Monoclinic Ta3VO10 from first principles

The starting structure is that of Ta2O5 (I4/mmm), with 1/4 of the Ta replaced by V in one ordered arrangement.

VASP relaxed the cell in PBEsol, with PBE PAW potentials (O, V_sv, Ta_pv), a 520 eV cutoff, Gaussian smearing of 0.1 eV. That geometry also served for the hybrid HSE06 (VASP) and r2SCAN+rVV10 (VASP). A copy was also relaxed with the machine-learned potential PET-MAD-S 1.6.

Computing times, on virtual CPUs of a shared server
Method | k-points | One run
PBEsol (VASP) | 6×6×3 | 2.2 min on 8 CPUs
r2SCAN+rVV10 (VASP) | 6×6×3 | 7.8 min on 8 CPUs
HSE06 (VASP) | 3×3×2 | 5.3 min on 16 CPUs
PET-MAD-S 1.6 | n/a | under 1 s on 1 CPU
One run is the wall time to compute the 14-atom cell from scratch, at fixed geometry with those k-points, plus any analysis of its bands, orbitals and charges, which differs between methods.

A machine-learned potential finds that this structure, once disturbed, distorts and gains at least 81 meV per atom.

The crystal is monoclinic (Cm). Its primitive cell in POSCAR format:
Ta3VO10
1.0
5.2907 -2.5897 0.0281
5.2907 2.5897 0.0281
-4.9112 0 8.8819
O V Ta
10 1 3
Direct
0.0123 0.0123 0.9657
0.9654 0.493 0.2479
0.5397 0.051 0.0293
0.4767 0.9691 0.7414
0.051 0.5397 0.0293
0.9804 0.9804 0.4767
0.9691 0.4767 0.7414
0.5123 0.0026 0.503
0.493 0.9654 0.2479
0.0026 0.5123 0.503
0.7917 0.7917 0.403
0.2092 0.2092 0.1104
0.1825 0.1825 0.5933
0.8143 0.8143 0.9079

Ta has 5 O at 1.88 to 1.98 Å; V has 5 O at 1.77 to 1.85 Å.

At 0 K, PET-MAD-S 1.6 finds it unstable, with imaginary vibration at the zone centre (down to 109i cm⁻¹).

Property | Method and value
Band gap (eV) | PBEsol gives 0.78, HSE06 gives 2.05, r2SCAN+rVV10 gives 1.08
Formation energy (eV/atom) | PBEsol gives −2.597
Volume per atom (Å³) | PBEsol gives 17.44, PET-MAD-S 1.6 gives 16.92

In PBEsol the gap is nearly direct; the valence edge is mainly O p; the conduction edge is mainly V d and Ta d.